Crystal record: V3ZrS7Te (P3m1)

This crystal was built from Hf3ZrS7Te (P3m1; itself made from HfS2 by substitution) by replacing Hf by V.

We optimised the atoms and lattice with plane-wave rVV10 in the DFT code, keeping the symmetry. For comparison we relaxed it with the hybrid HSE06+D3(BJ).

Computing times, on virtual CPUs of a shared AMD EPYC server
Method | k-points | One run
rVV10 | 10×10×1 | 64 s on 1 CPU
r2SCAN+D3(BJ) | 10×10×1 | 55 s on 1 CPU
HSEsol | 5×5×1 | 1.9 min on 2 CPUs
HSE06+D3(BJ) | 10×10×1 | 2.9 min on 6 CPUs
PBEsol+DMFT (w2dynamics) | 12×12×2 | not given
One run is the wall time to compute the 12-atom cell from scratch, at fixed geometry with those k-points, plus any analysis of its bands, orbitals and charges, which differs between methods. DMFT's k-points and times are for primitive cells, which can have fewer atoms, and one run covers its bands and all the iterations of its loop.

The formation energy's elemental references include the S8 molecule. HSE06+D3(BJ): In tests on layered crystals, this functional made a layer's own lattice about 1% too small, and put the layers about 3% too close. HSE06+D3(BJ) tends to make a metal's bands too wide and its moments too large, so a GGA is often nearer to measurement. The density of states is a broadened average over interpolated bands, and can be 20% or more from the value at the Fermi level itself. Bulk V3ZrS7Te was computed with parallel spins. At its relaxed geometry under rVV10, the lower of two antiparallel starts ends within 15 meV per magnetic atom, so the true order is left open. The geometry comes from the rVV10 functional, which tends to make lattice constants too large, by up to about 3%.

The crystal is trigonal, P3m1 (No. 156), with a = 3.429 Å, c = 23.544 Å. Its sites are S 1a (0, 0, 0.1886), 1c (2/3, 1/3, 0.0698), 1a (0, 0, 0.4250), 1c (2/3, 1/3, 0.3060), 1c (2/3, 1/3, 0.5424), 1a (0, 0, 0.9524), 1c (2/3, 1/3, 0.8326); Zr 1b (1/3, 2/3, 0.7671); Te 1a (0, 0, 0.6743); V 1b (1/3, 2/3, 0.0114), 1b (1/3, 2/3, 0.2473), 1b (1/3, 2/3, 0.4832).

Formation energy (eV/atom): rVV10 gives −0.971, HSE06+D3(BJ) gives −1.120
Spin moment per atom (μB): rVV10 gives 0.26, HSE06+D3(BJ) gives 0.26
Volume per atom (Å³): rVV10 gives 19.97, HSE06+D3(BJ) gives 18.34
Density of states within 0.4 eV of E_F (states/eV per atom): rVV10 gives 0.73, HSE06+D3(BJ) gives 0.28

It has no band gap in rVV10. It has none in HSE06+D3(BJ) either. Dynamical mean-field theory (PBEsol+DMFT in w2dynamics; U = 4.9 eV and J = 0.64 eV on V d; a static U of 3 eV on S p and 2 eV on Te p) describes the paramagnet at 600 K. Such results depend on U and J, and some true Mott insulators stay metals. The paramagnet is a Fermi liquid. It has a mass enhancement of 1.7 and unscreened d moments of up to 0.9 μB.

At 0 K, rVV10 finds it unstable, with imaginary vibration at the zone centre (down to 93i cm⁻¹).